Cs4CdZnPb2 (C2/m)

The starting structure is a calculated one from the Open Quantum Materials Database.

r2SCAN: meta-GGA DFT (VASP), gave the structure
PBEsol: plane-wave DFT (VASP), relaxed for itself
MACE-MPA-0: machine-learned potential, relaxed for itself

Computing times, on virtual CPUs of a shared Intel Xeon server
Method | k-points | One run
r2SCAN (VASP) | 4×4×4 | not given
r2SCAN (GPAW) | 4×4×4 | 3.8 min on 8 CPUs
PBEsol (VASP) | 4×4×4 | not given
revTPSS (VASP) | 4×4×4 | not given
TASK (VASP) | 4×4×4 | not given
revM06 (VASP) | 2×2×2 | not given
HSE06 (VASP) | 2×2×2 | not given
MACE-MPA-0 | n/a | under 1 s on 1 CPU
One run is the wall time to compute the 8-atom cell from scratch, at fixed geometry with those k-points, plus any analysis of its bands, orbitals and charges, which differs between methods.

Spin-orbit coupling is left out of the properties listed below, though the crystal holds Pb.

Property | Method and value
Band gap (eV) | r2SCAN gives 0.61, PBEsol gives 0.36
Formation energy (eV/atom) | r2SCAN gives −0.261, PBEsol gives −0.146, MACE-MPA-0 gives −0.108
Volume per atom (Å³) | r2SCAN gives 46.80, PBEsol gives 44.36, MACE-MPA-0 gives 47.32
Bulk modulus (GPa) | MACE-MPA-0 gives 10
Harmonic-mean electron mass (m_e) | r2SCAN gives 0.257, PBEsol gives 0.180
Harmonic-mean hole mass (m_e) | r2SCAN gives 0.82, PBEsol gives 0.57

In r2SCAN the gap is direct; the valence edge is mainly Pb p. revM06 typically makes a semiconductor's gap 1.3 eV too wide. The hybrid revM06 in the program VASP disagrees on the band gap, giving 1.50 eV. TASK in the program VASP disagrees on the band gap, giving 1.14 eV.

At 0 K, MACE-MPA-0 finds a vibration that is very soft or unstable.

{"space_group": "C2/m (No. 12)", "abc_angstrom": [8.59, 12.169, 7.163], "angles": [90, 90.65, 90], "sites": [["Zn", "2c", 0, 0, 0.5], ["Cd", "2a", 0, 0, 0], ["Cs", "8j", 0.3433, 0.1666, 0.2504], ["Pb", "4i", 0.2425, 0, 0.7363]]}